Relaxed structures: Li3TaSe2Te2

The Se and Te atoms of Li3TaSe2Te2 were arranged in different patterns on the sites that they share. All patterns used one cell of 16 atoms with 8 of these sites, and the atoms and the lattice relaxed.

Li3TaSe2Te2 (Cm), relaxed in PBEsol (GPAW):
{"group": "Cm", "cell": {"a": 9.38, "b": 8.643, "c": 6.379, "beta": 90.05}, "sites": [["Li", "2a", 0.4998, 0.5, 0.5085], ["Li", "4b", 0.25, 0.25, 0.9877], ["Se", "2a", 0.2068, 0, 0.7781], ["Se", "2a", 0.293, 0.5, 0.778], ["Ta", "2a", 0, 0, 0.9988], ["Te", "4b", 0.0002, 0.2493, 0.2307]]}
